Crystal record: BaIn2Al2 (Imm2)

The starting structure is that of BaAl4 (I4/mmm), with 1/2 of the Al replaced by In in one ordered arrangement.

The geometry is from PBEsol (GPAW, 550 eV cutoff) under symmetry constraints. Values from the machine-learned potential PET-OMat-S follow a separate relaxation.

Computing times, on virtual CPUs of a shared server
Method | k-points | One run
PBEsol (GPAW) | 8×8×8 | 3.3 min on 2 CPUs
r2SCAN+D3(BJ) (VASP) | 8×8×8 | not given
PET-OMat-S | n/a | under 1 s on 1 CPU
One run is the wall time to compute the 5-atom cell from scratch, at fixed geometry with those k-points, plus any analysis of its bands, orbitals and charges, which differs between methods.

The density of states is a broadened average over interpolated bands, and can be 20% or more from the value at the Fermi level itself.

The crystal is orthorhombic, Imm2 (No. 44), with a = 4.724 Å, b = 4.737 Å, c = 11.547 Å. Its sites are Al 2b (0, 1/2, 0.2545), 2a (0, 0, 0.3786); In 2b (1/2, 0, 0.2550), 2a (0, 0, 0.6130); Ba 2a (0, 0, 0.9989).

Formation energy (eV/atom): PBEsol gives −0.309, PET-OMat-S gives −0.280
Volume per atom (Å³): PBEsol gives 25.84, PET-OMat-S gives 27.29
Bulk modulus (GPa): PET-OMat-S gives 42
Density of states at E_F (states/eV per atom): PBEsol gives 0.27

It has no band gap in PBEsol.

At 0 K, PET-OMat-S finds no imaginary vibration in a supercell of 40 atoms.